Relaxed structures: Cs2Se

The crystal structure of Cs2Se was changed from P63/mmc to Pnma or P21/c. The composition was held, and the atoms and the lattice relaxed within each structure's symmetry.

Cs2Se (P63/mmc), unstable to distortion according to a learned potential, relaxed in PBE (GPAW):
{"group": "P6_3/mmc", "cell": {"a": 6.067, "c": 8.21}, "sites": [["Cs", "2a", 0, 0, 0], ["Cs", "2d", "1/3", "2/3", 0.75], ["Se", "2c", "1/3", "2/3", 0.25]]}

Cs2Se (P63/mmc), unstable to distortion according to a learned potential, relaxed in PBE+D3(BJ) (SIESTA):
{"group": "P6_3/mmc", "cell": {"a": 5.987, "c": 7.802}, "sites": [["Cs", "2a", 0, 0, 0], ["Cs", "2d", "1/3", "2/3", 0.75], ["Se", "2c", "1/3", "2/3", 0.25]]}

Cs2Se (Pnma), relaxed in PBE (GPAW):
{"group": "Pnma", "cell": {"a": 9.104, "b": 5.609, "c": 10.934}, "sites": [["Cs", "4c", 0.021, 0.25, 0.8316], ["Cs", "4c", 0.1438, 0.25, 0.4239], ["Se", "4c", 0.2459, 0.25, 0.1085]]}

Cs2Se (Pnma), relaxed in PBE+D3(BJ) (SIESTA):
{"group": "Pnma", "cell": {"a": 8.895, "b": 5.419, "c": 10.81}, "sites": [["Cs", "4c", 0.028, 0.25, 0.8274], ["Cs", "4c", 0.1461, 0.25, 0.4275], ["Se", "4c", 0.2458, 0.25, 0.1147]]}

Cs2Se (P21/c), relaxed in PBE (GPAW):
{"group": "P2_1/c", "cell": {"a": 5.609, "b": 9.1, "c": 12.28, "beta": 117.07}, "sites": [["Cs", "4e", 0.1735, 0.1439, 0.9239], ["Cs", "4e", 0.4177, 0.521, 0.1685], ["Se", "4e", 0.1425, 0.7459, 0.8915]]}

Cs2Se (P21/c), relaxed in PBE+D3(BJ) (SIESTA):
{"group": "P2_1/c", "cell": {"a": 5.419, "b": 8.895, "c": 12.09, "beta": 116.61}, "sites": [["Cs", "4e", 0.0775, 0.028, 0.3274], ["Cs", "4e", 0.3225, 0.6461, 0.5725], ["Se", "4e", 0.3646, 0.2457, 0.6147]]}
